Relaxed structures: MgPbSnSe3

In MgPbSnSe3, every Mg atom was replaced by Zn, Cd or Hg. Each began in the structure of MgPbSnSe3, and the atoms and the lattice relaxed within its symmetry.

ZnPbSnSe3 (P3m1), unstable to distortion according to a learned potential, relaxed in r2SCAN (VASP) (doubtful: it relaxed to a cell whose proportions differ from the given one's by over 8%):
{"group": "P3m1", "cell": {"a": 4.087, "c": 11.298}, "sites": [["Pb", "1b", "1/3", "2/3", 0.9894], ["Se", "1a", 0, 0, 0.8482], ["Se", "1b", "1/3", "2/3", 0.5035], ["Se", "1c", "2/3", "1/3", 0.2293], ["Sn", "1c", "2/3", "1/3", 0.6372], ["Zn", "1a", 0, 0, 0.2924]]}

HgPbSnSe3 (P3m1), unstable to distortion according to a learned potential, relaxed in r2SCAN (VASP):
{"group": "P3m1", "cell": {"a": 4.254, "c": 10.234}, "sites": [["Hg", "1a", 0, 0, 0.3395], ["Pb", "1b", "1/3", "2/3", 0.007], ["Se", "1a", 0, 0, 0.8225], ["Se", "1b", "1/3", "2/3", 0.4921], ["Se", "1c", "2/3", "1/3", 0.1815], ["Sn", "1c", "2/3", "1/3", 0.6574]]}

CdPbSnSe3 (P3m1), held on the lattice of MgPbSnSe3, relaxed in r2SCAN (VASP):
{"group": "P3m1", "cell": {"a": 4.161, "c": 10.341}, "sites": [["Cd", "1a", 0, 0, 0.3356], ["Pb", "1b", "1/3", "2/3", 0.0055], ["Se", "1a", 0, 0, 0.8262], ["Se", "1b", "1/3", "2/3", 0.4872], ["Se", "1c", "2/3", "1/3", 0.1883], ["Sn", "1c", "2/3", "1/3", 0.6572]]}
